Relaxed structures: NaFe2O3

A uniaxial stress strained NaFe2O3 along [1-100]. Positive strain is tensile. The atoms and the rest of the lattice relaxed, so that the only stress is the imposed one.

NaFe2O3 (P-3m1), spin-polarized, not the ground state, unstable to distortion according to a learned potential, relaxed in PBE (Quantum ESPRESSO):
{"group": "P-3m1", "cell": {"a": 3.069, "c": 7.889}, "sites": [["Fe", "2d", "1/3", "2/3", 0.1623], ["Na", "1b", 0, 0, 0.5], ["O", "1a", 0, 0, 0], ["O", "2d", "1/3", "2/3", 0.7054]]}

NaFe2O3 (P-3m1), -0.75% uniaxial strain along [1-100], spin-polarized, not the ground state, relaxed in PBE (Quantum ESPRESSO):
{"group": "C2/m", "cell": {"a": 5.275, "b": 3.078, "c": 7.902, "beta": 90.04}, "sites": [["Fe", "4i", 0.1682, 0.5, 0.8376], ["Na", "2c", 0, 0, 0.5], ["O", "2a", 0, 0, 0], ["O", "4i", 0.166, 0.5, 0.2949]]}

NaFe2O3 (P-3m1), +0.75% uniaxial strain along [1-100], spin-polarized, not the ground state, relaxed in PBE (Quantum ESPRESSO):
{"group": "C2/m", "cell": {"a": 5.355, "b": 3.06, "c": 7.88, "beta": 90.07}, "sites": [["Fe", "4i", 0.1652, 0.5, 0.1623], ["Na", "2c", 0, 0, 0.5], ["O", "2a", 0, 0, 0], ["O", "4i", 0.1673, 0.5, 0.7056]]}

NaFe2O3 (P-3m1), +1.5% uniaxial strain along [1-100], spin-polarized, not the ground state, relaxed in PBE (Quantum ESPRESSO):
{"group": "C2/m", "cell": {"a": 5.395, "b": 3.051, "c": 7.866, "beta": 90.17}, "sites": [["Fe", "4i", 0.1631, 0.5, 0.1623], ["Na", "2c", 0, 0, 0.5], ["O", "2a", 0, 0, 0], ["O", "4i", 0.1683, 0.5, 0.7058]]}

NaFe2O3 (P-3m1), +1.5% uniaxial strain along [1-100], other dimensions held, spin-polarized, not the ground state, relaxed in PBE (Quantum ESPRESSO):
{"group": "C2/m", "cell": {"a": 5.395, "b": 3.069, "c": 7.89, "beta": 90.0}, "sites": [["Fe", "4i", 0.1644, 0.5, 0.838], ["Na", "2c", 0, 0, 0.5], ["O", "2a", 0, 0, 0], ["O", "4i", 0.168, 0.5, 0.2934]]}
